Relaxed structures: Cd2SeTe

In Cd2SeTe, one Te atom in 9 was replaced by P, As or Sb. All runs used one cell of 36 atoms, in which the atoms and the lattice relaxed.

Cd2SeTe (P3m1), relaxed in PBE (Quantum ESPRESSO):
{"group": "P3m1", "cell": {"a": 4.537, "c": 7.423}, "sites": [["Cd", "1b", "1/3", "2/3", 0.0156], ["Cd", "1c", "2/3", "1/3", 0.4849], ["Se", "1b", "1/3", "2/3", 0.3775], ["Te", "1c", "2/3", "1/3", 0.8719]]}

P substituting for Te in Cd2SeTe (P3m1), 1 in 9, relaxed in PBE (Quantum ESPRESSO):
{"group": "R3m", "cell": {"a": 13.47, "c": 22.267}, "sites": [["Cd", "3a", 0, 0, 0.0613], ["Cd", "3a", 0, 0, 0.3948], ["Cd", "3a", 0, 0, 0.7126], ["Cd", "9b", 0.1993, 0.0996, 0.5545], ["Cd", "9b", 0.222, 0.4439, 0.8823], ["Cd", "9b", 0.222, 0.444, 0.5489], ["Cd", "18c", 0.0009, 0.3315, 0.3943], ["P", "3a", 0, 0, 0.5983], ["Se", "9b", 0.2189, 0.1095, 0.7622], ["Se", "9b", 0.2212, 0.1106, 0.4327], ["Se", "9b", 0.2218, 0.4436, 0.7626], ["Te", "3a", 0, 0, 0.2655], ["Te", "3a", 0, 0, 0.9322], ["Te", "18c", 0.0033, 0.335, 0.265]]}

P substituting for Te in Cd2SeTe (P3m1), 1 in 9, relaxed in LDA (CP2K):
{"group": "R3m", "cell": {"a": 13.1, "c": 21.716}, "sites": [["Cd", "3a", 0, 0, 0.0614], ["Cd", "3a", 0, 0, 0.3944], ["Cd", "3a", 0, 0, 0.7135], ["Cd", "9b", 0.1998, 0.0999, 0.5539], ["Cd", "9b", 0.2218, 0.4435, 0.8822], ["Cd", "9b", 0.222, 0.4441, 0.5489], ["Cd", "18c", 0.0009, 0.3316, 0.3942], ["P", "3a", 0, 0, 0.5988], ["Se", "9b", 0.2184, 0.1092, 0.7623], ["Se", "9b", 0.2212, 0.1106, 0.4326], ["Se", "9b", 0.2217, 0.4434, 0.7625], ["Te", "3a", 0, 0, 0.2656], ["Te", "3a", 0, 0, 0.9327], ["Te", "18c", 0.0037, 0.3352, 0.2652]]}

As substituting for Te in Cd2SeTe (P3m1), 1 in 9, relaxed in PBE (Quantum ESPRESSO):
{"group": "R3m", "cell": {"a": 13.5, "c": 22.32}, "sites": [["As", "3a", 0, 0, 0.5991], ["Cd", "3a", 0, 0, 0.061], ["Cd", "3a", 0, 0, 0.3942], ["Cd", "3a", 0, 0, 0.7173], ["Cd", "9b", 0.2052, 0.1026, 0.5523], ["Cd", "9b", 0.2218, 0.4437, 0.5498], ["Cd", "9b", 0.222, 0.444, 0.8824], ["Cd", "18c", 0.001, 0.3354, 0.0609], ["Se", "9b", 0.2203, 0.1102, 0.7632], ["Se", "9b", 0.2217, 0.1108, 0.4312], ["Se", "9b", 0.2219, 0.4438, 0.7627], ["Te", "3a", 0, 0, 0.2652], ["Te", "3a", 0, 0, 0.9322], ["Te", "18c", 0.0027, 0.3344, 0.2651]]}

As substituting for Te in Cd2SeTe (P3m1), 1 in 9, relaxed in LDA (CP2K):
{"group": "R3m", "cell": {"a": 13.126, "c": 21.759}, "sites": [["As", "3a", 0, 0, 0.5996], ["Cd", "3a", 0, 0, 0.0612], ["Cd", "3a", 0, 0, 0.3939], ["Cd", "3a", 0, 0, 0.7175], ["Cd", "9b", 0.2045, 0.1023, 0.552], ["Cd", "9b", 0.2218, 0.4437, 0.8822], ["Cd", "9b", 0.2219, 0.4438, 0.5497], ["Cd", "18c", 0.0009, 0.3354, 0.0607], ["Se", "9b", 0.2197, 0.1099, 0.7632], ["Se", "9b", 0.2217, 0.1109, 0.4313], ["Se", "9b", 0.2218, 0.4435, 0.7626], ["Te", "3a", 0, 0, 0.2653], ["Te", "3a", 0, 0, 0.9327], ["Te", "18c", 0.0032, 0.3346, 0.2653]]}

Sb substituting for Te in Cd2SeTe (P3m1), 1 in 9, relaxed in PBE (Quantum ESPRESSO):
{"group": "R3m", "cell": {"a": 13.551, "c": 22.414}, "sites": [["Cd", "3a", 0, 0, 0.0605], ["Cd", "3a", 0, 0, 0.3935], ["Cd", "3a", 0, 0, 0.7246], ["Cd", "9b", 0.2156, 0.1078, 0.5487], ["Cd", "9b", 0.2216, 0.4432, 0.5514], ["Cd", "9b", 0.2221, 0.4441, 0.8826], ["Cd", "18c", 0.0019, 0.334, 0.394], ["Sb", "3a", 0, 0, 0.6002], ["Se", "9b", 0.2219, 0.4438, 0.0955], ["Se", "9b", 0.2219, 0.4439, 0.7629], ["Se", "9b", 0.2222, 0.4443, 0.4318], ["Te", "3a", 0, 0, 0.2646], ["Te", "3a", 0, 0, 0.9323], ["Te", "18c", 0.0018, 0.3334, 0.2653]]}

Sb substituting for Te in Cd2SeTe (P3m1), 1 in 9, relaxed in LDA (CP2K):
{"group": "R3m", "cell": {"a": 13.173, "c": 21.85}, "sites": [["Cd", "3a", 0, 0, 0.0607], ["Cd", "3a", 0, 0, 0.3934], ["Cd", "3a", 0, 0, 0.7248], ["Cd", "9b", 0.2149, 0.1074, 0.5483], ["Cd", "9b", 0.2215, 0.4431, 0.5514], ["Cd", "9b", 0.222, 0.444, 0.8823], ["Cd", "18c", 0.0021, 0.3341, 0.3939], ["Sb", "3a", 0, 0, 0.6006], ["Se", "9b", 0.2218, 0.1109, 0.7652], ["Se", "9b", 0.2219, 0.4438, 0.7628], ["Se", "9b", 0.2219, 0.4438, 0.0954], ["Te", "3a", 0, 0, 0.2648], ["Te", "3a", 0, 0, 0.9328], ["Te", "18c", 0.0023, 0.3335, 0.2656]]}
